Monoclinic KBrI6 from first principles

KBrI6 was built from KBrCl6 (C2/m) by replacing Cl by I.

How was it computed?
Structure relaxed by PBEsol in the program GPAW. Also run on that structure: the hybrid HSE06 (VASP). Relaxed separately: the machine-learned potential SevenNet-l3i5+D3(BJ).

Computing times, on virtual CPUs of a shared Intel Xeon server
Method | k-points | One run
PBEsol (GPAW) | 3×3×4 | 3 min on 2 CPUs
r2SCAN (Quantum ESPRESSO) | 3×3×4 | not given
B1WC (VASP) | 2×2×2 | not given
HSE06 (VASP) | 2×2×2 | not given
SevenNet-l3i5+D3(BJ) | n/a | under 1 s on 1 CPU
One run is the wall time to compute the 8-atom cell from scratch, at fixed geometry with those k-points, plus any analysis of its bands, orbitals and charges, which differs between methods. Semilocal runs correct the energies, forces and stresses of HSE06 (VASP) for a coarse k-mesh, and a single run's time leaves them out.

The cell's proportions changed by 25% as it relaxed. A machine-learned potential finds that this structure, once disturbed, distorts and gains at least 31 meV per atom. Spin-orbit coupling is left out of the properties listed below, though the crystal holds I. The formation energy's elemental references include the Br2 molecule and the I2 molecule. The HSE06 k-mesh is coarse, which can put its gap about 0.05 eV off.

Where are the atoms?
The crystal is monoclinic (C2/m). Its primitive cell in POSCAR format:
KBrI6
1.0
4.485 -6.0984 -0.4879
4.485 6.0984 -0.4879
-2.818 0 7.0294
I K Br
6 1 1
Direct
0.1602 0.1602 0.5167
0.8398 0.8398 0.4833
0.8418 0.4824 0.8419
0.1582 0.5176 0.1581
0.5176 0.1582 0.1581
0.4824 0.8418 0.8419
0 0 0
0.5 0.5 0.5

What is known of its stability?
At 0 K, SevenNet-l3i5+D3(BJ) finds a vibration that is very soft or unstable.

What does the calculation predict?
Property | PBEsol | HSE06 | SevenNet-l3i5+D3(BJ)
Band gap (eV) | 0.78 | 1.92 | n/a
Formation energy (eV/atom) | −0.654 | n/a | −0.768
Volume per atom (Å³) | 45.97 | n/a | 44.42
Bulk modulus (GPa) | n/a | n/a | 12
Harmonic-mean electron mass (m_e) | 0.208 | 0.227 | n/a
Harmonic-mean hole mass (m_e) | 1.59 | 1.64 | n/a

In PBEsol the gap is indirect; the valence edge is mainly I p; the conduction edge is mainly I p.